Relaxed structures: PbF2

Shear strain was applied to PbF2 between [110] and [001]. The strain is the decrease of the right angle between them, in hundredths of a radian. Only the atoms relaxed in the strained cells.

PbF2 (Fm-3m), +1.5% shear strain between [110] and [001], relaxed in PBE:
{"group": "C2/m", "cell": {"a": 7.297, "b": 4.243, "c": 4.243, "beta": 124.69}, "sites": [["F", "4i", 0.2499, 0.5, 0.2518], ["Pb", "2a", 0, 0, 0]]}

PbF2 (Fm-3m), +3% shear strain between [110] and [001], relaxed in PBE:
{"group": "C2/m", "cell": {"a": 7.246, "b": 4.243, "c": 4.244, "beta": 124.11}, "sites": [["F", "4i", 0.2498, 0.5, 0.2536], ["Pb", "2a", 0, 0, 0]]}

PbF2 (Fm-3m), +4.5% shear strain between [110] and [001], relaxed in PBE:
{"group": "C2/m", "cell": {"a": 7.194, "b": 4.243, "c": 4.244, "beta": 123.54}, "sites": [["F", "4i", 0.2495, 0.5, 0.2552], ["Pb", "2a", 0, 0, 0]]}
